Relaxed structures: TaNbN

In TaNbN, every Nb atom was replaced by V or W. Each began in the structure of TaNbN, and the atoms and the lattice relaxed within its symmetry.

TaNbN (P3m1), relaxed in RPBE (Quantum ESPRESSO):
{"group": "P3m1", "cell": {"a": 3.135, "c": 4.879}, "sites": [["N", "1a", 0, 0, 0.9975], ["Nb", "1b", "1/3", "2/3", 0.2523], ["Ta", "1c", "2/3", "1/3", 0.7502]]}

TaNbN (P3m1), relaxed in AM05 (SIESTA):
{"group": "P3m1", "cell": {"a": 3.095, "c": 4.806}, "sites": [["N", "1a", 0, 0, 0.9975], ["Nb", "1b", "1/3", "2/3", 0.2522], ["Ta", "1c", "2/3", "1/3", 0.7504]]}

TaVN (P3m1), relaxed in RPBE (Quantum ESPRESSO):
{"group": "P3m1", "cell": {"a": 3.026, "c": 4.668}, "sites": [["N", "1a", 0, 0, 0.0164], ["Ta", "1c", "2/3", "1/3", 0.7416], ["V", "1b", "1/3", "2/3", 0.242]]}

TaVN (P3m1), relaxed in AM05 (SIESTA):
{"group": "P3m1", "cell": {"a": 2.981, "c": 4.598}, "sites": [["N", "1a", 0, 0, 0.0174], ["Ta", "1c", "2/3", "1/3", 0.741], ["V", "1b", "1/3", "2/3", 0.2417]]}

TaWN (P3m1), relaxed in RPBE (Quantum ESPRESSO):
{"group": "P3m1", "cell": {"a": 3.076, "c": 4.806}, "sites": [["N", "1a", 0, 0, 0.0047], ["Ta", "1c", "2/3", "1/3", 0.7396], ["W", "1b", "1/3", "2/3", 0.2557]]}

TaWN (P3m1), relaxed in AM05 (SIESTA):
{"group": "P3m1", "cell": {"a": 3.036, "c": 4.742}, "sites": [["N", "1a", 0, 0, 0.0044], ["Ta", "1c", "2/3", "1/3", 0.7399], ["W", "1b", "1/3", "2/3", 0.2557]]}

TaVN (P3m1), held on the lattice of TaNbN, relaxed in PBEsol (our DFT code):
{"group": "P3m1", "cell": {"a": 3.1, "c": 4.802}, "sites": [["N", "1a", 0, 0, 0.0158], ["Ta", "1c", "2/3", "1/3", 0.7533], ["V", "1b", "1/3", "2/3", 0.2309]]}

TaVN (P3m1), held on the lattice of TaNbN, relaxed in RPBE (Quantum ESPRESSO):
{"group": "P3m1", "cell": {"a": 3.135, "c": 4.879}, "sites": [["N", "1a", 0, 0, 0.0144], ["Ta", "1c", "2/3", "1/3", 0.7523], ["V", "1b", "1/3", "2/3", 0.2333]]}

TaVN (P3m1), held on the lattice of TaNbN, relaxed in r2SCAN (our DFT code):
{"group": "P3m1", "cell": {"a": 3.098, "c": 4.876}, "sites": [["N", "1a", 0, 0, 0.0154], ["Ta", "1c", "2/3", "1/3", 0.7502], ["V", "1b", "1/3", "2/3", 0.2344]]}

TaVN (P3m1), held on the lattice of TaNbN, relaxed in AM05 (SIESTA):
{"group": "P3m1", "cell": {"a": 3.095, "c": 4.806}, "sites": [["N", "1a", 0, 0, 0.0154], ["Ta", "1c", "2/3", "1/3", 0.7518], ["V", "1b", "1/3", "2/3", 0.2328]]}
